Trigonal Mo3W3Si2 from first principles

This crystal was derived from Mo3Si (Pm-3n) by making a 1 + 1 superlattice of Mo and W (111) planes.

Structure relaxed by r2SCAN in our DFT code. Relaxed separately: the hybrid HSE06 (our DFT code), PBEsol (our DFT code) and the machine-learned potential PET-OMat-S.

Computing times, on virtual CPUs of a shared AMD EPYC server
Method | k-points | One run
r2SCAN (our DFT code) | 8×8×8 | 71 s on 1 CPU
r2SCAN (GPAW) | 8×8×8 | not given
PBEsol (our DFT code) | 8×8×8 | 42 s on 1 CPU
r2SCAN+D3(BJ)-ATM+SOC (our DFT code) | 8×8×8 | 2.7 min on 1 CPU
HSE06 (our DFT code) | 8×8×8 | 2.4 min on 8 CPUs
PET-OMat-S | n/a | under 1 s on 1 CPU
PBEsol+DMFT (w2dynamics) | 8×8×8 | not given
One run is the wall time to compute the 8-atom cell from scratch, at fixed geometry with those k-points, plus any analysis of its bands, orbitals and charges, which differs between methods. DMFT's k-points and times are for primitive cells, which can have fewer atoms, and one run covers its bands and all the iterations of its loop.

HSE06 tends to make a metal's bands too wide and its moments too large, so a GGA is often nearer to measurement. The density of states is a broadened average over interpolated bands, and can be 20% or more from the value at the Fermi level itself.

The crystal is trigonal (R32). Its primitive cell in extended XYZ format, in Å:
8
Lattice="0 -4.0002 2.8282 -3.4642 -2.0001 -2.8282 3.4642 -2.0001 -2.8282" pbc="T T T"
Si 0 -4 2.815
Si 0 -4 -1.401
W 0.862 -2.507 -3.535
W -1.724 -4 -3.535
W 0.862 -5.493 -3.535
Mo -0.869 -1.506 -2.121
Mo -1.725 -6 -2.121
Mo 2.595 -4.494 -2.121

Property | r2SCAN | HSE06 | PBEsol | PET-OMat-S
Formation energy (eV/atom) | −0.196 | −0.198 | −0.244 | −0.189
Volume per atom (Å³) | 14.70 | 14.55 | 14.53 | 14.96
Bulk modulus (GPa) | n/a | n/a | 282 | 264
Density of states within 0.4 eV of E_F (states/eV per atom) | 0.43 | 0.37 | 0.45 | n/a
Shear modulus (GPa) | n/a | n/a | 144 | 148
Debye temperature from elasticity (K) | n/a | n/a | 456 | 464

It has no band gap in r2SCAN, and the states at the Fermi level are mainly Mo d and W d. It has none in HSE06 either. Dynamical mean-field theory (PBEsol+DMFT in w2dynamics; U = 3.2 eV and J = 0.53 eV on Mo d) describes the paramagnet at 600 K. Such results depend on U and J. The paramagnet is a Fermi liquid. It has a mass enhancement of 1.0 and no large unscreened d moment.

At 0 K, PBEsol finds no imaginary vibration at the zone centre.